Ba6Mg14NiCu8 (Fm-3m)

The starting structure is that of Mg22La6Al (Fm-3m), with Al replaced by Ni, La replaced by Ba, and the Mg on one of its sites replaced by Cu.

Method
VASP relaxed the atoms and the lattice in PBE, with PBE PAW potentials (Mg, Ni_pv, Cu, Ba_sv_GW), a 520 eV cutoff, Gaussian smearing of 0.1 eV and 3×3×3 k-points along the computed cell's own vectors. The spins are collinear and spin–orbit coupling is left out, so no moment has an orbital part. An atom's moment is the part within a sphere round it, so the atoms' moments needn't add up to the cell's.

Computing times, on virtual CPUs of a shared Intel Xeon server
Method | k-points | Work | Runs | Total CPU time
PBE (VASP) | 3×3×3 | 1 cell of 29 atoms, relaxed | 3 | 1.7 h
A total includes any relaxation, mostly from another method's geometry, and further runs for band edges, spin states, other properties or references, whose cells and meshes can differ.

The PBE formation energy is against the pure elements, each relaxed by the same method, and has no fitted corrections. In a test on known compounds, such values lay typically 0.05 eV per atom from measured enthalpies, and over 0.18 in one case of ten. It doesn't show whether the crystal is stable against other compounds.

Structure
The crystal is cubic (Fm-3m). Its 29-atom cell in POSCAR format:
Ba6Mg14NiCu8
1.0
0 7.0127 7.0127
7.0127 0 7.0127
7.0127 7.0127 0
Mg Ni Cu Ba
14 1 8 6
Direct
0.8529 0.3824 0.3824
0.3824 0.3824 0.3824
0 0 0.5
0.5 0.5 0
0.3824 0.3824 0.8529
0.6176 0.6176 0.1471
0.1471 0.6176 0.6176
0.3824 0.8529 0.3824
0.6176 0.6176 0.6176
0 0.5 0
0 0.5 0.5
0.6176 0.1471 0.6176
0.5 0 0
0.5 0 0.5
0.5 0.5 0.5
0.8162 0.8162 0.8162
0.4486 0.1838 0.1838
0.8162 0.5514 0.8162
0.8162 0.8162 0.5514
0.1838 0.1838 0.4486
0.1838 0.4486 0.1838
0.5514 0.8162 0.8162
0.1838 0.1838 0.1838
0.8019 0.1981 0.1981
0.8019 0.1981 0.8019
0.1981 0.1981 0.8019
0.1981 0.8019 0.8019
0.8019 0.8019 0.1981
0.1981 0.8019 0.1981

Spin moments in μB, in the same order of atoms:
PBE: 0.00 0.00 0.00 0.00 0.00 0.00 0.00 0.00 0.00 0.00 0.00 0.00 0.00 0.00 0.00 0.00 0.00 0.00 0.00 0.00 0.00 0.00 0.00 0.00 0.00 0.00 0.00 0.00 0.00

Results
Property | Method and value
Net spin moment of the 29-atom cell | PBE gives 0.00 μB
Formation energy | PBE gives −0.023 eV/atom
Volume | PBE gives 23.78 Å³ per atom

In PBE the state given has no atom with a moment of 0.1 μB or more, and no gap or one of under 0.1 eV. Its spins started with sizes of 1.5 μB on Ni. The crystal was relaxed from a start with parallel spins. No antiparallel start was tried, and one might keep its moments. The relaxation kept the symmetry of the atoms and their starting spins. Any distortions of under 0.02 Å were then averaged out.